Relaxed structures: ScCo4Au

In ScCo4Au, one Au atom in 4 was replaced by Zn or Ga. All runs used one cell of 24 atoms, in which the atoms and the lattice relaxed.

ScCo4Au (F-43m), spin-polarized, relaxed in vdW-DF2 (VASP):
{"group": "F-43m", "cell": {"a": 7.017}, "sites": [["Au", "4d", 0.25, 0.25, 0.75], ["Co", "16e", 0.1255, 0.1255, 0.3745], ["Sc", "4a", 0, 0, 0]]}

Zn substituting for Au in ScCo4Au (F-43m), 1 in 4, spin-polarized, relaxed in r2SCAN (VASP):
{"group": "P-43m", "cell": {"a": 6.819}, "sites": [["Au", "3c", 0, 0.5, 0.5], ["Co", "4e", 0.3764, 0.3764, 0.6236], ["Co", "12i", 0.1229, 0.1229, 0.6284], ["Sc", "4e", 0.2527, 0.2527, 0.2527], ["Zn", "1a", 0, 0, 0]]}

Zn substituting for Au in ScCo4Au (F-43m), 1 in 4, spin-polarized, relaxed in PBEsol (VASP):
{"group": "P-43m", "cell": {"a": 6.727}, "sites": [["Au", "3c", 0, 0.5, 0.5], ["Co", "4e", 0.3745, 0.3745, 0.6255], ["Co", "12i", 0.1237, 0.1237, 0.6286], ["Sc", "4e", 0.2513, 0.2513, 0.2513], ["Zn", "1a", 0, 0, 0]]}

Zn substituting for Au in ScCo4Au (F-43m), 1 in 4, spin-polarized, relaxed in vdW-DF2 (VASP):
{"group": "P-43m", "cell": {"a": 6.992}, "sites": [["Au", "3c", 0, 0.5, 0.5], ["Co", "4e", 0.3756, 0.3756, 0.6244], ["Co", "12i", 0.1221, 0.1221, 0.6298], ["Sc", "4e", 0.2522, 0.2522, 0.2522], ["Zn", "1a", 0, 0, 0]]}

Ga substituting for Au in ScCo4Au (F-43m), 1 in 4, spin-polarized, relaxed in r2SCAN (VASP):
{"group": "P-43m", "cell": {"a": 6.818}, "sites": [["Au", "3c", 0, 0.5, 0.5], ["Co", "4e", 0.3764, 0.3764, 0.6236], ["Co", "12i", 0.1229, 0.1229, 0.6292], ["Ga", "1a", 0, 0, 0], ["Sc", "4e", 0.2536, 0.2536, 0.2536]]}

Ga substituting for Au in ScCo4Au (F-43m), 1 in 4, spin-polarized, relaxed in PBEsol (VASP):
{"group": "P-43m", "cell": {"a": 6.724}, "sites": [["Au", "3c", 0, 0.5, 0.5], ["Co", "4e", 0.3745, 0.3745, 0.6255], ["Co", "12i", 0.1235, 0.1235, 0.6291], ["Ga", "1a", 0, 0, 0], ["Sc", "4e", 0.2525, 0.2525, 0.2525]]}

Ga substituting for Au in ScCo4Au (F-43m), 1 in 4, spin-polarized, relaxed in vdW-DF2 (VASP):
{"group": "P-43m", "cell": {"a": 6.99}, "sites": [["Au", "3c", 0, 0.5, 0.5], ["Co", "4e", 0.3756, 0.3756, 0.6244], ["Co", "12i", 0.1221, 0.1221, 0.6303], ["Ga", "1a", 0, 0, 0], ["Sc", "4e", 0.2533, 0.2533, 0.2533]]}
